Crystal record: GaAl4BSb6 (P3m1)

This crystal was built from InAl4BAs6 (P3m1; itself made from AlAs by substitution) by replacing In by Ga, then replacing As by Sb.

Structure relaxed by r2SCAN in the program VASP. Relaxed separately: the hybrid HSEsol (VASP) and PBEsol (VASP).

Computing times, on virtual CPUs of a shared Intel Xeon server
Method | k-points | One run
r2SCAN (VASP) | 7×7×1 | not given
r2SCAN (GPAW) | 7×7×1 | 4.7 min on 2 CPUs
PBEsol (VASP) | 7×7×1 | not given
MGGAC (VASP) | 7×7×1 | not given
LAK (VASP) | 7×7×1 | not given
HSEsol (VASP) | 4×4×1 | not given
One run is the wall time to compute the 12-atom cell from scratch, at fixed geometry with those k-points, plus any analysis of its bands, orbitals and charges, which differs between methods. Semilocal runs correct the energies, forces and stresses of HSEsol (VASP) for a coarse k-mesh, and a single run's time leaves them out.

Spin-orbit coupling is left out of the properties listed below, though the crystal holds Sb. HSEsol is HSE06's screened hybrid on PBEsol in place of PBE.

Trigonal, P3m1 (No. 156), with a = 4.270 Å, c = 20.985 Å
B 1c (2/3, 1/3, 0.8296)
Al 1a (0, 0, 0.9894), 1b (1/3, 2/3, 0.1614), 1c (2/3, 1/3, 0.3337), 1a (0, 0, 0.5061)
Sb 1b (1/3, 2/3, 0.0343), 1c (2/3, 1/3, 0.2065), 1a (0, 0, 0.3788), 1b (1/3, 2/3, 0.5509), 1c (2/3, 1/3, 0.7207), 1a (0, 0, 0.8617)
Ga 1b (1/3, 2/3, 0.6770)

At 0 K, PBEsol finds no imaginary vibration at the zone centre.

Band gap (eV): r2SCAN gives 0.00, HSEsol gives 0.22, PBEsol gives 0.00
Formation energy (eV/atom): r2SCAN gives −0.058, PBEsol gives 0.065
Volume per atom (Å³): r2SCAN gives 27.62, HSEsol gives 26.81, PBEsol gives 27.32
Bulk modulus (GPa): r2SCAN gives 59, PBEsol gives 57

It has no band gap in r2SCAN. The hybrid HSE06 in the program VASP has no result, as it failed a test of convergence.